Relaxed structures: BaIn6Ga2

In BaIn6Ga2, a fraction x of the Ga atoms was replaced by Al. Every composition used one cell of 9 atoms with 2 of these sites, and the atoms and the lattice relaxed.

BaIn6Ga2 (P4/mmm), relaxed in r2SCAN (our DFT code):
{"group": "P4/mmm", "cell": {"a": 4.626, "c": 11.084}, "sites": [["Ba", "1a", 0, 0, 0], ["Ga", "2h", 0.5, 0.5, 0.1167], ["In", "1b", 0, 0, 0.5], ["In", "1d", 0.5, 0.5, 0.5], ["In", "4i", 0, 0.5, 0.2741]]}

BaIn6Ga2 (P4/mmm), relaxed in MS-B86bl (VASP):
{"group": "P4/mmm", "cell": {"a": 4.626, "c": 11.086}, "sites": [["Ba", "1a", 0, 0, 0], ["Ga", "2h", 0.5, 0.5, 0.1197], ["In", "1b", 0, 0, 0.5], ["In", "1d", 0.5, 0.5, 0.5], ["In", "4i", 0, 0.5, 0.2771]]}

BaIn6Ga2 (P4/mmm), relaxed in HSE06 (our DFT code):
{"group": "P4/mmm", "cell": {"a": 4.645, "c": 11.125}, "sites": [["Ba", "1a", 0, 0, 0], ["Ga", "2h", 0.5, 0.5, 0.1169], ["In", "1b", 0, 0, 0.5], ["In", "1d", 0.5, 0.5, 0.5], ["In", "4i", 0, 0.5, 0.2742]]}

BaIn6AlGa (P4mm), relaxed in r2SCAN (our DFT code):
{"group": "P4mm", "cell": {"a": 4.659, "c": 10.97}, "sites": [["Al", "1b", 0.5, 0.5, 0.1202], ["Ba", "1a", 0, 0, 0.9972], ["Ga", "1b", 0.5, 0.5, 0.8836], ["In", "1a", 0, 0, 0.5001], ["In", "1b", 0.5, 0.5, 0.499], ["In", "2c", 0, 0.5, 0.2742], ["In", "2c", 0, 0.5, 0.7258]]}

BaIn6AlGa (P4mm), relaxed in MS-B86bl (VASP):
{"group": "P4mm", "cell": {"a": 4.649, "c": 10.996}, "sites": [["Al", "1b", 0.5, 0.5, 0.1205], ["Ba", "1a", 0, 0, 0.997], ["Ga", "1b", 0.5, 0.5, 0.8845], ["In", "1a", 0, 0, 0.5029], ["In", "1b", 0.5, 0.5, 0.4963], ["In", "2c", 0, 0.5, 0.2759], ["In", "2c", 0, 0.5, 0.7235]]}

BaIn6AlGa (P4mm), relaxed in HSE06 (our DFT code):
{"group": "P4mm", "cell": {"a": 4.673, "c": 11.004}, "sites": [["Al", "1b", 0.5, 0.5, 0.12], ["Ba", "1a", 0, 0, 0.998], ["Ga", "1b", 0.5, 0.5, 0.8832], ["In", "1a", 0, 0, 0.5001], ["In", "1b", 0.5, 0.5, 0.499], ["In", "2c", 0, 0.5, 0.2739], ["In", "2c", 0, 0.5, 0.726]]}

BaIn6Al2 (P4/mmm), unstable to distortion according to a learned potential, relaxed in r2SCAN (our DFT code):
{"group": "P4/mmm", "cell": {"a": 4.703, "c": 10.848}, "sites": [["Al", "2h", 0.5, 0.5, 0.1219], ["Ba", "1a", 0, 0, 0], ["In", "1b", 0, 0, 0.5], ["In", "1d", 0.5, 0.5, 0.5], ["In", "4i", 0, 0.5, 0.2757]]}

BaIn6Al2 (P4/mmm), unstable to distortion according to a learned potential, relaxed in MS-B86bl (VASP):
{"group": "P4/mmm", "cell": {"a": 4.703, "c": 10.822}, "sites": [["Al", "2h", 0.5, 0.5, 0.1217], ["Ba", "1a", 0, 0, 0], ["In", "1b", 0, 0, 0.5], ["In", "1d", 0.5, 0.5, 0.5], ["In", "4i", 0, 0.5, 0.2763]]}

BaIn6Al2 (P4/mmm), unstable to distortion according to a learned potential, relaxed in HSE06 (our DFT code):
{"group": "P4/mmm", "cell": {"a": 4.706, "c": 10.893}, "sites": [["Al", "2h", 0.5, 0.5, 0.1213], ["Ba", "1a", 0, 0, 0], ["In", "1b", 0, 0, 0.5], ["In", "1d", 0.5, 0.5, 0.5], ["In", "4i", 0, 0.5, 0.2748]]}
